Relaxed structures: Li2PbHfSe4

In Li2PbHfSe4 at 2 GPa, every Hf atom was replaced by Si, Zr or Mo. Each began in the structure of Li2PbHfSe4, and the atoms and the lattice relaxed at 2 GPa within its symmetry.

Li2PbSiSe4 (Pmm2), at 2 GPa, relaxed in PBEsol (VASP):
{"group": "Pmm2", "cell": {"a": 3.714, "b": 5.44, "c": 7.928}, "sites": [["Li", "1a", 0, 0, 0.1168], ["Li", "1d", 0.5, 0.5, 0.8712], ["Pb", "1d", 0.5, 0.5, 0.362], ["Se", "1b", 0, 0.5, 0.0967], ["Se", "1b", 0, 0.5, 0.6487], ["Se", "1c", 0.5, 0, 0.4093], ["Se", "1c", 0.5, 0, 0.8513], ["Si", "1a", 0, 0, 0.644]]}

Li2PbZrSe4 (Pmm2), at 2 GPa, relaxed in PBEsol (VASP):
{"group": "Pmm2", "cell": {"a": 3.861, "b": 5.442, "c": 8.266}, "sites": [["Li", "1a", 0, 0, 0.0952], ["Li", "1d", 0.5, 0.5, 0.8651], ["Pb", "1d", 0.5, 0.5, 0.3371], ["Se", "1b", 0, 0.5, 0.0905], ["Se", "1b", 0, 0.5, 0.6395], ["Se", "1c", 0.5, 0, 0.433], ["Se", "1c", 0.5, 0, 0.8799], ["Zr", "1a", 0, 0, 0.6597]]}

Li2PbMoSe4 (Pmm2), at 2 GPa, spin-polarized, relaxed in PBEsol (VASP):
{"group": "Pmm2", "cell": {"a": 3.819, "b": 5.161, "c": 8.418}, "sites": [["Li", "1a", 0, 0, 0.0675], ["Li", "1d", 0.5, 0.5, 0.8591], ["Mo", "1a", 0, 0, 0.6646], ["Pb", "1d", 0.5, 0.5, 0.3386], ["Se", "1b", 0, 0.5, 0.0982], ["Se", "1b", 0, 0.5, 0.6371], ["Se", "1c", 0.5, 0, 0.4662], ["Se", "1c", 0.5, 0, 0.8688]]}
